Relaxed structures: NaBaZrBiO6

Biaxial strain was applied to NaBaZrBiO6 in the (001) plane. Positive strain is tensile. The atoms and the rest of the lattice relaxed, so that the only stress is the imposed one.

NaBaZrBiO6 (F-43m), unstable to distortion according to a learned potential, relaxed in PBEsol (VASP):
{"group": "F-43m", "cell": {"a": 8.311}, "sites": [["Ba", "4c", 0.25, 0.25, 0.25], ["Bi", "4a", 0, 0, 0], ["Na", "4d", 0.25, 0.25, 0.75], ["O", "24f", 0, 0, 0.2512], ["Zr", "4b", 0, 0, 0.5]]}

NaBaZrBiO6 (F-43m), -0.5% biaxial strain in the (001) plane, relaxed in PBEsol (VASP):
{"group": "I-4m2", "cell": {"a": 5.847, "c": 8.33}, "sites": [["Ba", "2d", 0, 0.5, 0.75], ["Bi", "2a", 0, 0, 0], ["Na", "2c", 0, 0.5, 0.25], ["O", "4e", 0, 0, 0.2512], ["O", "8g", 0.2488, 0.2488, 0.5], ["Zr", "2b", 0, 0, 0.5]]}

NaBaZrBiO6 (F-43m), +0.5% biaxial strain in the (001) plane, relaxed in PBEsol (VASP):
{"group": "I-4m2", "cell": {"a": 5.906, "c": 8.293}, "sites": [["Ba", "2d", 0, 0.5, 0.75], ["Bi", "2a", 0, 0, 0], ["Na", "2c", 0, 0.5, 0.25], ["O", "4e", 0, 0, 0.2513], ["O", "8g", 0.2487, 0.2487, 0.5], ["Zr", "2b", 0, 0, 0.5]]}

NaBaZrBiO6 (F-43m), +1% biaxial strain in the (001) plane, relaxed in PBEsol (VASP):
{"group": "I-4m2", "cell": {"a": 5.935, "c": 8.275}, "sites": [["Ba", "2d", 0, 0.5, 0.75], ["Bi", "2a", 0, 0, 0], ["Na", "2c", 0, 0.5, 0.25], ["O", "4e", 0, 0, 0.2514], ["O", "8g", 0.2487, 0.2487, 0.5], ["Zr", "2b", 0, 0, 0.5]]}

NaBaZrBiO6 (F-43m), +1% biaxial strain in the (001) plane, other dimensions held, relaxed in PBEsol (VASP):
{"group": "I-4m2", "cell": {"a": 5.935, "c": 8.311}, "sites": [["Ba", "2d", 0, 0.5, 0.75], ["Bi", "2a", 0, 0, 0], ["Na", "2c", 0, 0.5, 0.25], ["O", "4e", 0, 0, 0.2514], ["O", "8g", 0.2487, 0.2487, 0.5], ["Zr", "2b", 0, 0, 0.5]]}
